Computed properties of Mo2RhNiAl4 (R-3m)

The starting structure is that of RuRhAl2 (Fm-3m), with Ru replaced by Mo and half of the Rh replaced by Ni in one ordered arrangement.

Structure relaxed by PBE in the program VASP. Relaxed separately: the machine-learned potential MACE-MPA-0 and r2SCAN (VASP).

Computing times, on virtual CPUs of a shared server
Method | k-points | One run
PBE (VASP) | 10×10×10 | 4.2 min on 1 CPU
r2SCAN (VASP) | 10×10×10 | 2.9 min on 8 CPUs
MACE-MPA-0 | n/a | under 1 s on 1 CPU
One run is the wall time to compute the 8-atom cell from scratch, at fixed geometry with those k-points, plus any analysis of its bands, orbitals and charges, which differs between methods.

The density of states is a broadened average over interpolated bands, and can be 20% or more from the value at the Fermi level itself. The properties listed below are for a state with no moment on Ni.

The crystal is trigonal (R-3m). Its primitive cell in extended XYZ format, in Å:
8
Lattice="2.1632 3.7468 0 -2.1632 3.7468 0 0 -2.4979 6.97" pbc="T T T"
Al 0 2.498 0.934
Al 0 2.498 6.036
Al 0 4.996 4.325
Al 0 0 2.645
Ni 0 0 0
Mo 0 0 5.335
Mo 0 4.996 1.635
Rh 0 2.498 3.485

At 0 K, local-orbital LDA in the program SIESTA finds it unstable against strain.

Property | Method and value
Formation energy (eV/atom) | PBE gives −0.301, MACE-MPA-0 gives −0.315, r2SCAN gives −0.326
Volume per atom (Å³) | PBE gives 14.12, MACE-MPA-0 gives 13.83, r2SCAN gives 13.84
Bulk modulus (GPa) | MACE-MPA-0 gives 176
Density of states at E_F (states/eV per atom) | PBE gives 1.11, r2SCAN gives 0.93
Highest phonon at Γ (cm⁻¹) | MACE-MPA-0 gives 352

It has no band gap in PBE, and the states at the Fermi level are mainly Mo d.